Relaxed structures: Sr2HgCrS4

Shear strain was applied to Sr2HgCrS4 between [001] and [100]. The strain is the decrease of the right angle between them, in hundredths of a radian. Indices refer to the conventional cell of the ordered crystal (P4/mmm). Only the atoms relaxed in the strained cells.

Sr2HgCrS4 (P4/mmm), spin-polarized, unstable to distortion according to a learned potential, relaxed in PBEsol:
{"group": "P4/mmm", "cell": {"a": 4.53, "c": 10.421}, "sites": [["Cr", "1b", 0, 0, 0.5], ["Hg", "1a", 0, 0, 0], ["S", "2e", 0, 0.5, 0.5], ["S", "2g", 0, 0, 0.2258], ["Sr", "2h", 0.5, 0.5, 0.3124]]}

Sr2HgCrS4 (P4/mmm), +1.5% shear strain between [001] and [100], spin-polarized, relaxed in PBEsol:
{"group": "P2/m", "cell": {"a": 4.531, "b": 4.53, "c": 10.422, "beta": 90.86}, "sites": [["Cr", "1c", 0, 0, 0.5], ["Hg", "1a", 0, 0, 0], ["S", "1f", 0, 0.5, 0.5], ["S", "1g", 0.5, 0, 0.5], ["S", "2m", 0.0123, 0, 0.7743], ["Sr", "2n", 0.4928, 0.5, 0.3124]]}

Sr2HgCrS4 (P4/mmm), +3% shear strain between [001] and [100], spin-polarized, relaxed in PBEsol:
{"group": "P2/m", "cell": {"a": 4.531, "b": 4.53, "c": 10.423, "beta": 91.72}, "sites": [["Cr", "1c", 0, 0, 0.5], ["Hg", "1a", 0, 0, 0], ["S", "1f", 0, 0.5, 0.5], ["S", "1g", 0.5, 0, 0.5], ["S", "2m", 0.0244, 0, 0.7748], ["Sr", "2n", 0.4857, 0.5, 0.3123]]}

Sr2HgCrS4 (P4/mmm), +4.5% shear strain between [001] and [100], spin-polarized, relaxed in PBEsol:
{"group": "P2/m", "cell": {"a": 4.532, "b": 4.53, "c": 10.424, "beta": 92.58}, "sites": [["Cr", "1c", 0, 0, 0.5], ["Hg", "1a", 0, 0, 0], ["S", "1f", 0, 0.5, 0.5], ["S", "1g", 0.5, 0, 0.5], ["S", "2m", 0.0347, 0, 0.7753], ["Sr", "2n", 0.4788, 0.5, 0.3121]]}
